Tetragonal Hf2RhHg3 from first principles

This crystal was modelled from Hf2RhAu3 (P4mm) by replacing Au by Hg.

The geometry is from r2SCAN (VASP, 500 eV cutoff) under symmetry constraints. Values from PBEsol (GPAW), the machine-learned potential PET-MAD-S 1.6 and OFR2 (VASP) follow a separate relaxation.

Computing times, on virtual CPUs of a shared AMD EPYC server
Method | k-points | One run
r2SCAN (VASP) | 11×11×5 | not given
PBEsol (GPAW) | 11×11×5 | 91 s on 4 CPUs
OFR2 (VASP) | 11×11×5 | not given
MS2 (VASP) | 11×11×5 | not given
PET-MAD-S 1.6 | n/a | under 1 s on 1 CPU
PBEsol+DMFT (w2dynamics) | 12×12×4 | not given
One run is the wall time to compute the 6-atom cell from scratch, at fixed geometry with those k-points, plus any analysis of its bands, orbitals and charges, which differs between methods. DMFT's k-points and times are for primitive cells, which can have fewer atoms, and one run covers its bands and all the iterations of its loop.

The cell's proportions changed by 31% as it relaxed. Optical values are for the mean permittivity over polarisations, from direct transitions, broadened by 0.1 eV or more, and lack excitons, local fields and phonons. They have a k-mesh of their own (18×18×8), which can leave them a few per cent off. Free electrons have Gaussian fillings of 0.2 eV here, and an assumed damping of 0.1 eV. In tests on known metals, the reflectance of orange or red light was typically 5 points off, but up to 30 in coloured ones such as copper and gold. In tests on known crystals, the index and extinction at 193 nm were typically 0.1 off, and at times 0.6. OFR2 is an orbital-free form of r2SCAN, made for metals, which takes the density's Laplacian in place of the kinetic energy density. The density of states is a broadened average over interpolated bands, and can be 20% or more from the value at the Fermi level itself.

Formation energy (eV/atom): r2SCAN gives −0.227, PBEsol gives −0.283, PET-MAD-S 1.6 gives −0.229, OFR2 gives −0.234
Volume per atom (Å³): r2SCAN gives 19.93, PBEsol gives 19.49, PET-MAD-S 1.6 gives 19.92, OFR2 gives 19.48
Reflectance at 589 nm (%): r2SCAN gives 51.2, PBEsol gives 51.1, OFR2 gives 52.0
Refractive index at 589 nm: r2SCAN gives 3.29, PBEsol gives 3.32, OFR2 gives 3.44
Extinction coefficient at 193 nm: r2SCAN gives 2.00, PBEsol gives 1.96, OFR2 gives 1.96
Bulk modulus (GPa): PET-MAD-S 1.6 gives 104
Density of states at E_F (states/eV per atom): r2SCAN gives 0.51, PBEsol gives 0.58, OFR2 gives 0.54

It has no band gap in r2SCAN. Dynamical mean-field theory (PBEsol+DMFT in w2dynamics; U = 4.5 eV and J = 0.67 eV on Rh d) describes the paramagnet at 600 K. Such results depend on U and J. The paramagnet is a Fermi liquid. It has a mass enhancement of 1.0 and no large unscreened d moment.

At 0 K, PET-MAD-S 1.6 finds no imaginary vibration in a supercell of 24 atoms.

The crystal is tetragonal (P4mm). Its primitive cell in extended XYZ format, in Å:
6
Lattice="3.3115 0 0 0 3.3115 0 0 0 10.9025" pbc="T T T"
Rh 0 0 3.727
Hf 0 0 0.125
Hf 1.656 1.656 5
Hg 0 0 6.969
Hg 1.656 1.656 1.935
Hg 1.656 1.656 9.041